BaSrFe2O6 (P4/mmm)

The starting structure is a calculated one from the Alexandria database (agm003274476).

r2SCAN: meta-GGA DFT (VASP), gave the structure
PBEsol: plane-wave DFT (VASP), relaxed for itself
PET-OMat-S: machine-learned potential, relaxed for itself

Computing times, on virtual CPUs of a shared AMD EPYC server
Method | k-points | One run
r2SCAN (VASP) | 8×8×4 | not given
r2SCAN (GPAW) | 8×8×4 | 5.6 min on 8 CPUs
PBEsol (VASP) | 8×8×4 | not given
OFR2 (VASP) | 8×8×4 | not given
HSE12s (VASP) | 4×4×2 | not given
HSE06 (VASP) | 4×4×2 | not given
PET-OMat-S | n/a | under 1 s on 1 CPU
PBEsol+DMFT (w2dynamics) | 10×10×4 | not given
One run is the wall time to compute the 10-atom cell from scratch, at fixed geometry with those k-points, plus any analysis of its bands, orbitals and charges, which differs between methods. DMFT's k-points and times are for primitive cells, which can have fewer atoms, and one run covers its bands and all the iterations of its loop.

r2SCAN tends to overstate a metal's moments. The density of states is a broadened average over interpolated bands, and can be 20% or more from the value at the Fermi level itself. Bulk BaSrFe2O6 was computed with parallel spins. At its relaxed geometry under PBEsol, one antiparallel start ends about 240 meV per magnetic atom higher, and no other order was tried. The k-mesh alone can make changes of about 3% in the density of states, so its trend here is hardly resolved.

Formation energy (eV/atom): r2SCAN gives −2.257, PBEsol gives −2.075
Spin moment per atom (μB): r2SCAN gives 0.78, PBEsol gives 0.72
Volume per atom (Å³): r2SCAN gives 11.73, PBEsol gives 11.39, PET-OMat-S gives 12.47
Bulk modulus (GPa): PET-OMat-S gives 121
Density of states at E_F (states/eV per atom): r2SCAN gives 0.15, PBEsol gives 0.22

It has no band gap in r2SCAN, and the states at the Fermi level are mainly Fe d and O p. Dynamical mean-field theory (PBEsol+DMFT in w2dynamics; U = 7.2 eV and J = 0.82 eV on Fe d; a static U of 8 eV on O p) describes the paramagnet at 600 K. Such results depend on U and J, and some true Mott insulators stay metals. The paramagnet is a bad metal, in which d electrons of Fe scatter too strongly to form quasiparticles, so it has no mass enhancement. It has unscreened d moments of up to 3.8 μB.

At 0 K, PET-OMat-S finds no imaginary vibration in a supercell of 40 atoms.

data_BaSrFe2O6
_symmetry_space_group_name_H-M 'P4/mmm'
_symmetry_Int_Tables_number 123
_cell_length_a 3.887
_cell_length_b 3.887
_cell_length_c 7.764
_cell_angle_alpha 90
_cell_angle_beta 90
_cell_angle_gamma 90
loop_
_atom_site_label
_atom_site_fract_x
_atom_site_fract_y
_atom_site_fract_z
O1 0.5 0.5 0
O2 0.5 0.5 0.5
O3 0 0.5 0.2589
Fe1 0.5 0.5 0.2547
Sr1 0 0 0.5
Ba1 0 0 0